Relaxed structures: Mo

In pure Mo, one Mo atom in 32 was replaced by Rh, Ce or Gd. All runs used one cell of 32 atoms, in which the atoms and the lattice relaxed.

Rh substituting for Mo in Mo (Im-3m), 1 in 32, relaxed in r2SCAN:
{"group": "Fm-3m", "cell": {"a": 12.588}, "sites": [["Mo", "4b", 0, 0, 0.5], ["Mo", "8c", 0.25, 0.25, 0.25], ["Mo", "24d", 0, 0.25, 0.25], ["Mo", "24e", 0, 0, 0.2464], ["Mo", "32f", 0.1248, 0.1248, 0.3752], ["Mo", "32f", 0.1268, 0.1268, 0.1268], ["Rh", "4a", 0, 0, 0]]}

Rh substituting for Mo in Mo (Im-3m), 1 in 32, relaxed in PBEsol:
{"group": "Fm-3m", "cell": {"a": 12.505}, "sites": [["Mo", "4b", 0, 0, 0.5], ["Mo", "8c", 0.25, 0.25, 0.25], ["Mo", "24d", 0, 0.25, 0.25], ["Mo", "24e", 0, 0, 0.2463], ["Mo", "32f", 0.1248, 0.1248, 0.3752], ["Mo", "32f", 0.1269, 0.1269, 0.1269], ["Rh", "4a", 0, 0, 0]]}

Ce substituting for Mo in Mo (Im-3m), 1 in 32, relaxed in r2SCAN:
{"group": "Fm-3m", "cell": {"a": 12.653}, "sites": [["Ce", "4a", 0, 0, 0], ["Mo", "4b", 0, 0, 0.5], ["Mo", "8c", 0.25, 0.25, 0.25], ["Mo", "24d", 0, 0.25, 0.25], ["Mo", "24e", 0, 0, 0.2554], ["Mo", "32f", 0.1249, 0.1249, 0.3751], ["Mo", "32f", 0.1258, 0.1258, 0.1258]]}

Ce substituting for Mo in Mo (Im-3m), 1 in 32, relaxed in PBEsol:
{"group": "Fm-3m", "cell": {"a": 12.563}, "sites": [["Ce", "4a", 0, 0, 0], ["Mo", "4b", 0, 0, 0.5], ["Mo", "8c", 0.25, 0.25, 0.25], ["Mo", "24d", 0, 0.25, 0.25], ["Mo", "24e", 0, 0, 0.2555], ["Mo", "32f", 0.125, 0.125, 0.375], ["Mo", "32f", 0.1252, 0.1252, 0.1252]]}
